Crystal record: HfZrTiWS8 (P2/m)

HfZrTiWS8 was derived from HfZrSn2S8 (P2/m; itself made from SnS2 by substitution) by replacing 50% of the Sn by Ti in an ordered pattern, then replacing Sn by W.

Structure relaxed by r2SCAN+rVV10 in the program VASP. Relaxed separately: rev-vdW-DF2 (VASP).

Computing times, on virtual CPUs of a shared AMD EPYC server
Method | k-points | One run
r2SCAN+rVV10 (VASP) | 5×9×3 | 4.1 min on 16 CPUs
rev-vdW-DF2 (VASP) | 5×9×3 | 3.2 min on 12 CPUs
HSE06 (VASP) | 3×5×2 | 17 min on 16 CPUs
One run is the wall time to compute the 12-atom cell from scratch, at fixed geometry with those k-points, plus any analysis of its bands, orbitals and charges, which differs between methods.

A machine-learned potential finds that this structure, once disturbed, distorts and gains at least 24 meV per atom. The formation energy's elemental references include the S8 molecule. Optical values are for the mean permittivity over polarisations, from direct transitions, broadened by 0.1 eV or more, and lack excitons, local fields and phonons. They have a k-mesh of their own (8×12×4), which can leave them a few per cent off. Free electrons have Gaussian fillings of 0.2 eV here, and an assumed damping of 0.1 eV. In tests on known metals, the reflectance of orange or red light was typically 5 points off, but up to 30 in coloured ones such as copper and gold. In tests on known crystals, the index and extinction at 193 nm were typically 0.1 off, and at times 0.6. The density of states is a broadened average over interpolated bands, and can be 20% or more from the value at the Fermi level itself.

The crystal is monoclinic (P2/m). Its primitive cell in POSCAR format:
HfZrTiWS8
1.0
6.0379 0 -0.0084
0 3.4732 0
-0.0292 0 11.6632
S Zr Ti W Hf
8 1 1 1 1
Direct
0.3468 0 0.1227
0.1771 0.5 0.3728
0.3448 0 0.6247
0.1795 0.5 0.8731
0.8205 0.5 0.1269
0.6552 0 0.3753
0.8229 0.5 0.6272
0.6532 0 0.8773
0 0 0
0.5 0.5 0
0.5 0.5 0.5
0 0 0.5

Property | Method and value
Formation energy (eV/atom) | r2SCAN+rVV10 gives −1.435, rev-vdW-DF2 gives −1.343
Volume per atom (Å³) | r2SCAN+rVV10 gives 20.38, rev-vdW-DF2 gives 19.95
Reflectance at 589 nm (%) | r2SCAN+rVV10 gives 41.5, rev-vdW-DF2 gives 36.7
Refractive index at 589 nm | r2SCAN+rVV10 gives 3.18, rev-vdW-DF2 gives 2.41
Extinction coefficient at 193 nm | r2SCAN+rVV10 gives 1.76, rev-vdW-DF2 gives 1.92
Density of states within 0.4 eV of E_F (states/eV per atom) | r2SCAN+rVV10 gives 0.36, rev-vdW-DF2 gives 0.38

It has no band gap in r2SCAN+rVV10.